Relaxed structures: YPt2Si2

One point defect at a time was put into YPt2Si2: Pt-on-Si antisite (5-fold site); Pt-on-Y antisite; Pt vacancy (5-fold site). The perfect cell has 30 atoms. Its lattice was held, and the atoms relaxed.

YPt2Si2 (P4/nmm), relaxed in r2SCAN:
{"group": "P4/nmm", "origin": 2, "cell": {"a": 4.174, "c": 9.846}, "sites": [["Pt", "2a", 0.25, 0.75, 0], ["Pt", "2c", 0.25, 0.25, 0.624], ["Si", "2b", 0.25, 0.75, 0.5], ["Si", "2c", 0.25, 0.25, 0.866], ["Y", "2c", 0.25, 0.25, 0.2535]]}

A neutral Pt-on-Si antisite (5-fold site) in YPt2Si2 (P4/nmm), 30-atom cell, relaxed in r2SCAN:
{"group": "Cmm2", "cell": {"a": 5.902, "b": 17.707, "c": 9.846}, "sites": [["Pt", "2a", 0, 0, 0.5961], ["Pt", "2a", 0, 0, 0.8559], ["Pt", "2b", 0, 0.5, 0.3689], ["Pt", "4c", 0.25, 0.25, 0.9976], ["Pt", "4e", 0, 0.1691, 0.3765], ["Pt", "4e", 0, 0.335, 0.628], ["Pt", "8f", 0.2403, 0.4106, 0.0116], ["Si", "2b", 0, 0.5, 0.129], ["Si", "4c", 0.25, 0.25, 0.5053], ["Si", "4e", 0, 0.1686, 0.1362], ["Si", "4e", 0, 0.3305, 0.8677], ["Si", "8f", 0.2425, 0.4145, 0.492], ["Y", "2a", 0, 0, 0.2554], ["Y", "2b", 0, 0.5, 0.7508], ["Y", "4e", 0, 0.1607, 0.7477], ["Y", "4e", 0, 0.3319, 0.2557]]}

A neutral Pt-on-Si antisite (5-fold site) in YPt2Si2 (P4/nmm), 30-atom cell, relaxed in PBEsol:
{"group": "Cmm2", "cell": {"a": 5.87, "b": 17.611, "c": 9.802}, "sites": [["Pt", "2a", 0, 0, 0.5965], ["Pt", "2a", 0, 0, 0.8545], ["Pt", "2b", 0, 0.5, 0.3688], ["Pt", "4c", 0.25, 0.25, 0.9983], ["Pt", "4e", 0, 0.1692, 0.3767], ["Pt", "4e", 0, 0.3351, 0.6282], ["Pt", "8f", 0.2418, 0.4112, 0.0108], ["Si", "2b", 0, 0.5, 0.1299], ["Si", "4c", 0.25, 0.25, 0.5056], ["Si", "4e", 0, 0.1686, 0.1371], ["Si", "4e", 0, 0.3307, 0.8675], ["Si", "8f", 0.2426, 0.4145, 0.4918], ["Y", "2a", 0, 0, 0.2557], ["Y", "2b", 0, 0.5, 0.7507], ["Y", "4e", 0, 0.161, 0.7477], ["Y", "4e", 0, 0.332, 0.2558]]}

A neutral Pt-on-Y antisite in YPt2Si2 (P4/nmm), 30-atom cell, relaxed in r2SCAN:
30
Lattice="4.1736 4.1736 0 -4.1736 8.3473 0 0 0 9.8455" pbc="T T T"
Pt 0.004 12.448 0.037
Pt 1.873 2.182 0.132
Pt 2.174 6.155 0.085
Pt -2.141 6.263 0.052
Si -1.996 8.38 1.247
Si -2.083 4.165 1.357
Si 2.07 4.196 1.389
Pt -0.02 3.311 2.325
Y -0.011 6.286 2.55
Y -0.007 10.39 2.466
Pt -2.1 8.328 3.655
Pt 2.215 4.11 3.767
Pt 1.963 8.357 3.792
Si 0.004 3.982 4.83
Si 2.148 6.216 4.91
Si -2.198 6.292 4.969
Si -4.117 8.274 4.976
Si -0.086 8.389 4.99
Si -2.065 10.362 4.961
Pt -0.024 6.188 6.023
Pt 0.03 2.007 6.199
Pt -0.043 10.405 6.32
Y 2.058 4.15 7.327
Y 2.074 8.31 7.293
Y -2.102 8.295 7.441
Si 0.028 6.252 8.42
Si -0.042 2.047 8.532
Si -0.143 10.312 8.718
Pt -0.134 4.241 9.577
Pt 0.124 8.149 9.841

A neutral Pt-on-Y antisite in YPt2Si2 (P4/nmm), 30-atom cell, relaxed in PBEsol:
30
Lattice="4.1508 4.1508 0 -4.1508 8.3017 0 0 0 9.8025" pbc="T T T"
Pt -2.12 6.232 0.035
Pt 0.106 8.137 0.005
Pt 0.002 12.38 0.036
Pt 1.88 2.145 0.137
Pt 2.174 6.148 0.112
Si -1.997 8.32 1.271
Si -2.072 4.159 1.353
Si 2.046 4.165 1.371
Pt -0.034 3.165 2.277
Y -0.013 6.231 2.534
Y -0.005 10.332 2.476
Pt 2.149 4.09 3.731
Pt -2.095 8.284 3.655
Pt 1.99 8.308 3.757
Si -0.003 3.983 4.838
Si -2.168 6.25 4.947
Si 2.135 6.183 4.884
Si -2.069 10.314 4.941
Si 0.025 12.393 4.938
Si -0.064 8.332 4.954
Pt -0.011 6.162 6.015
Pt 0.016 2.001 6.181
Pt -0.041 10.352 6.267
Y 2.047 4.128 7.302
Y 2.064 8.277 7.274
Y -2.088 8.253 7.384
Si 0.031 6.241 8.391
Si -0.035 2.037 8.502
Si -0.135 10.269 8.649
Pt -0.099 4.237 9.557

A neutral Pt vacancy (5-fold site) in YPt2Si2 (P4/nmm), 30-atom cell, relaxed in r2SCAN:
{"group": "Cmm2", "cell": {"a": 5.902, "b": 17.707, "c": 9.846}, "sites": [["Pt", "2b", 0, 0.5, 0.3771], ["Pt", "4c", 0.25, 0.25, 0.9988], ["Pt", "4e", 0, 0.164, 0.3774], ["Pt", "4e", 0, 0.3388, 0.6162], ["Pt", "8f", 0.2493, 0.4166, 0.9974], ["Si", "2a", 0, 0, 0.8598], ["Si", "2b", 0, 0.5, 0.1335], ["Si", "4c", 0.25, 0.25, 0.4981], ["Si", "4e", 0, 0.1668, 0.1345], ["Si", "4e", 0, 0.332, 0.8624], ["Si", "8f", 0.219, 0.0726, 0.5125], ["Y", "2a", 0, 0, 0.2465], ["Y", "2b", 0, 0.5, 0.7455], ["Y", "4e", 0, 0.167, 0.7422], ["Y", "4e", 0, 0.3339, 0.257]]}
